Crystal record: Ag2SbS3 (Imm2)

The starting structure is a calculated one from the Alexandria database (agm003410857).

r2SCAN: meta-GGA DFT (our DFT code), gave the structure
HSE06: hybrid DFT (VASP), at the r2SCAN geometry
PBEsol: plane-wave DFT (our DFT code), relaxed for itself
PET-MAD-S 1.6: machine-learned potential, relaxed for itself

Computing times, on virtual CPUs of a shared AMD EPYC server
Method | k-points | One run
r2SCAN (our DFT code) | 9×9×9 | 1.9 min on 1 CPU
r2SCAN (VASP) | 9×9×9 | not given
PBEsol (our DFT code) | 9×9×9 | 71 s on 1 CPU
r2SCAN+SOC (our DFT code) | 9×9×9 | 3.1 min on 2 CPUs
MGGAC (VASP) | 9×9×9 | not given
HSE06 (VASP) | 8×8×8 | not given
PET-MAD-S 1.6 | n/a | under 1 s on 1 CPU
One run is the wall time to compute the 6-atom cell from scratch, at fixed geometry with those k-points, plus any analysis of its bands, orbitals and charges, which differs between methods. HSE06 (VASP) takes its exact exchange from every second k-point along each axis.

The formation energy's elemental references include the S8 molecule. HSE06 tends to make a metal's bands too wide and its moments too large, so a GGA is often nearer to measurement. The density of states is a broadened average over interpolated bands, and can be 20% or more from the value at the Fermi level itself. A review of the runs doubts the band gap and density of states, as the cell's symmetry or starting geometry may have kept it from a lower structure.

{"space_group": "Imm2 (No. 44)", "abc_angstrom": [4.645, 11.95, 5.218], "angles": [90, 90, 90], "sites": [["S", "2b", 0, 0.5, 0.3217], ["S", "4d", 0, 0.1595, 0.2924], ["Ag", "4d", 0, 0.333, 0.9935], ["Sb", "2a", 0, 0, 0.0139]]}

Property | Method and value
Formation energy (eV/atom) | r2SCAN gives −0.188, PBEsol gives −0.108, PET-MAD-S 1.6 gives −0.208
Volume per atom (Å³) | r2SCAN gives 24.14, PBEsol gives 23.21, PET-MAD-S 1.6 gives 23.98
Bulk modulus (GPa) | PBEsol gives 47, PET-MAD-S 1.6 gives 44
Density of states at E_F (states/eV per atom) | r2SCAN gives 0.22, HSE06 gives 0.09, PBEsol gives 0.26
Shear modulus (GPa) | PBEsol gives 13, PET-MAD-S 1.6 gives 14
Debye temperature from elasticity (K) | PBEsol gives 187, PET-MAD-S 1.6 gives 191

It has no band gap in r2SCAN, and the states at the Fermi level are mainly S p and Ag d. It has none in HSE06 either.

At 0 K, PBEsol finds no imaginary vibration at the zone centre.